Relaxed structures: Zr5FePt2

Films of Zr5FePt2 were cut with (010) or (100) faces. Each has the bulk's composition, and bare surfaces. Indices refer to the conventional cell of the ordered crystal (Pbam). The in-plane lattice was held at the bulk's, and all atoms relaxed.

Zr5FePt2 (Pbam), relaxed in r2SCAN+rVV10:
{"group": "Pbam", "cell": {"a": 7.232, "b": 10.214, "c": 4.239}, "sites": [["Fe", "2c", 0, 0.5, 0], ["Pt", "4h", 0.0658, 0.8375, 0.5], ["Zr", "2a", 0, 0, 0], ["Zr", "4g", 0.1442, 0.2994, 0], ["Zr", "4h", 0.1812, 0.5822, 0.5]]}

The (010) surface of Zr5FePt2 (Pbam), 10.3 Å film, relaxed in r2SCAN:
16
Lattice="4.2524 0 0 0 7.2755 0 0 0 22.3782" pbc="T T F"
Zr 0 4.961 6.721
Pt 2.126 6.6 7.188
Zr 2.126 2.27 7.822
Fe 0 3.531 8.546
Zr 0 0.184 8.685
Zr 2.126 4.912 9.386
Pt 2.126 0.426 10.347
Zr 0 2.581 10.718
Zr 0 6.218 11.661
Pt 2.126 4.064 12.031
Zr 2.126 1.274 12.993
Zr 0 3.822 13.693
Fe 0 7.169 13.832
Zr 2.126 5.908 14.556
Pt 2.126 2.962 15.19
Zr 0 1.323 15.657

The (010) surface of Zr5FePt2 (Pbam), 10.3 Å film, relaxed in PBEsol:
16
Lattice="4.1518 0 0 0 7.1564 0 0 0 22.3782" pbc="T T F"
Zr 0 4.866 6.665
Pt 2.076 6.495 7.126
Zr 2.076 2.224 7.759
Fe 0 3.454 8.528
Zr 0 0.173 8.676
Zr 2.076 4.829 9.349
Pt 2.076 0.461 10.381
Zr 0 2.545 10.741
Zr 0 6.124 11.637
Pt 2.076 4.04 11.998
Zr 2.076 1.251 13.029
Zr 0 3.752 13.702
Fe 0 7.032 13.85
Zr 2.076 5.802 14.619
Pt 2.076 2.916 15.252
Zr 0 1.288 15.713

The (010) surface of Zr5FePt2 (Pbam), 10.3 Å film, relaxed in r2SCAN+rVV10:
16
Lattice="4.2395 0 0 0 7.2313 0 0 0 22.3782" pbc="T T F"
Zr 0 4.923 6.712
Pt 2.12 6.561 7.186
Zr 2.12 2.256 7.809
Fe 0 3.51 8.551
Zr 0 0.181 8.684
Zr 2.12 4.883 9.39
Pt 2.12 0.432 10.348
Zr 0 2.563 10.722
Zr 0 6.179 11.656
Pt 2.12 4.048 12.031
Zr 2.12 1.268 12.988
Zr 0 3.796 13.694
Fe 0 7.125 13.827
Zr 2.12 5.872 14.57
Pt 2.12 2.946 15.192
Zr 0 1.308 15.666

The (100) surface of Zr5FePt2 (Pbam), 10.7 Å film, relaxed in r2SCAN+rVV10:
24
Lattice="10.2133 0 0 0 4.2395 0 0 0 22.7473" pbc="T T F"
Zr 9.424 2.12 6.602
Zr 2.177 0 6.941
Pt 6.962 2.12 7.506
Zr 5.24 0 7.617
Fe 0.15 0 7.883
Pt 3.586 2.12 8.07
Zr 8.211 0 8.846
Zr 0.966 2.12 9.094
Zr 5.923 2.12 10.055
Zr 3.122 0 10.26
Pt 8.511 2.12 10.957
Zr 0 0 11.374
Fe 5.107 0 11.374
Pt 1.702 2.12 11.791
Zr 7.092 0 12.488
Zr 4.29 2.12 12.692
Zr 9.247 2.12 13.653
Zr 2.002 0 13.901
Pt 6.628 2.12 14.678
Fe 10.063 0 14.864
Zr 4.974 0 15.13
Pt 3.251 2.12 15.241
Zr 8.037 0 15.806
Zr 0.789 2.12 16.146
